Relaxed structures: BaMg2Au

In BaMg2Au, every Au atom was replaced by Cu, Zn or Pt. Each began in the structure of BaMg2Au, and the atoms and the lattice relaxed within its symmetry.

BaMg2Au (R3m), relaxed in r2SCAN:
{"group": "R3m", "cell": {"a": 4.842, "c": 17.879}, "sites": [["Au", "3a", 0, 0, 0.1873], ["Ba", "3a", 0, 0, 0.0005], ["Mg", "3a", 0, 0, 0.5226], ["Mg", "3a", 0, 0, 0.8071]]}

BaMg2Au (R3m), relaxed in PBEsol:
{"group": "R3m", "cell": {"a": 4.814, "c": 17.297}, "sites": [["Au", "3a", 0, 0, 0.8108], ["Ba", "3a", 0, 0, 0], ["Mg", "3a", 0, 0, 0.1965], ["Mg", "3a", 0, 0, 0.4751]]}

BaMg2Cu (R3m), relaxed in PBEsol:
{"group": "R3m", "cell": {"a": 4.766, "c": 17.09}, "sites": [["Ba", "3a", 0, 0, 0.9984], ["Cu", "3a", 0, 0, 0.8115], ["Mg", "3a", 0, 0, 0.1967], ["Mg", "3a", 0, 0, 0.4759]]}

BaMg2Zn (R3m), relaxed in PBEsol:
{"group": "R3m", "cell": {"a": 4.834, "c": 17.69}, "sites": [["Ba", "3a", 0, 0, 0.9996], ["Mg", "3a", 0, 0, 0.5225], ["Mg", "3a", 0, 0, 0.8022], ["Zn", "3a", 0, 0, 0.1932]]}

BaMg2Pt (R3m), relaxed in PBEsol:
{"group": "R3m", "cell": {"a": 4.684, "c": 17.24}, "sites": [["Ba", "3a", 0, 0, 0.0003], ["Mg", "3a", 0, 0, 0.5259], ["Mg", "3a", 0, 0, 0.8053], ["Pt", "3a", 0, 0, 0.186]]}

BaMg2Cu (R3m), held on the lattice of BaMg2Au, relaxed in r2SCAN:
{"group": "R3m", "cell": {"a": 4.842, "c": 17.88}, "sites": [["Ba", "3a", 0, 0, 0.0025], ["Cu", "3a", 0, 0, 0.1859], ["Mg", "3a", 0, 0, 0.5212], ["Mg", "3a", 0, 0, 0.8079]]}

BaMg2Cu (R3m), held on the lattice of BaMg2Au, relaxed in PBEsol:
{"group": "R3m", "cell": {"a": 4.814, "c": 17.296}, "sites": [["Ba", "3a", 0, 0, 0.998], ["Cu", "3a", 0, 0, 0.8123], ["Mg", "3a", 0, 0, 0.1956], ["Mg", "3a", 0, 0, 0.4766]]}
